Crystal record: Zr2Mo2SiGe (P21/m)

This crystal was modelled from ZrMoSi (Pnma) by replacing 50% of the Si by Ge in an ordered pattern.

Our DFT code relaxed the cell in r2SCAN, with our DFT code's soft PAW datasets, plane waves to 500 eV, Gaussian smearing of 0.1 eV. That geometry also served for the hybrid HSE06 (our DFT code). A copy was also relaxed with PBEsol (our DFT code) and the machine-learned potential MACE-MPA-0.

Computing times, on virtual CPUs of a shared AMD EPYC server
Method | k-points | One run
r2SCAN (our DFT code) | 5×9×4 | 95 s on 1 CPU
r2SCAN (GPAW) | 5×9×4 | not given
PBEsol (our DFT code) | 5×9×4 | 63 s on 1 CPU
OFR2 (VASP) | 5×9×4 | not given
r2SCAN+SOC (our DFT code) | 5×9×4 | 3.3 min on 2 CPUs
HSE06 (our DFT code) | 5×9×4 | 1.8 min on 8 CPUs
MACE-MPA-0 | n/a | under 1 s on 1 CPU
One run is the wall time to compute the 12-atom cell from scratch, at fixed geometry with those k-points, plus any analysis of its bands, orbitals and charges, which differs between methods.

HSE06 tends to make a metal's bands too wide and its moments too large, so a GGA is often nearer to measurement. The density of states is a broadened average over interpolated bands, and can be 20% or more from the value at the Fermi level itself.

{"space_group": "P21/m (No. 11)", "abc_angstrom": [7.014, 3.544, 8.284], "angles": [90, 90.48, 90], "sites": [["Ge", "2e", 0.2477, 0.25, 0.3616], ["Si", "2e", 0.7449, 0.25, 0.1368], ["Zr", "2e", 0.4502, 0.25, 0.6706], ["Zr", "2e", 0.0421, 0.75, 0.1649], ["Mo", "2e", 0.371, 0.25, 0.0584], ["Mo", "2e", 0.1291, 0.75, 0.5628]]}

Property | r2SCAN | HSE06 | PBEsol | MACE-MPA-0
Formation energy (eV/atom) | −0.711 | n/a | −0.718 | −0.677
Volume per atom (Å³) | 17.16 | n/a | 16.78 | 17.29
Bulk modulus (GPa) | n/a | n/a | 187 | 183
Density of states within 0.4 eV of E_F (states/eV per atom) | 0.44 | 0.35 | 0.48 | n/a
Shear modulus (GPa) | n/a | n/a | 101 | 100
Debye temperature from elasticity (K) | n/a | n/a | 465 | 463

It has no band gap in r2SCAN, and the states at the Fermi level are mainly Mo d and Zr d. It has none in HSE06 either.

At 0 K, PBEsol finds no imaginary vibration at the zone centre.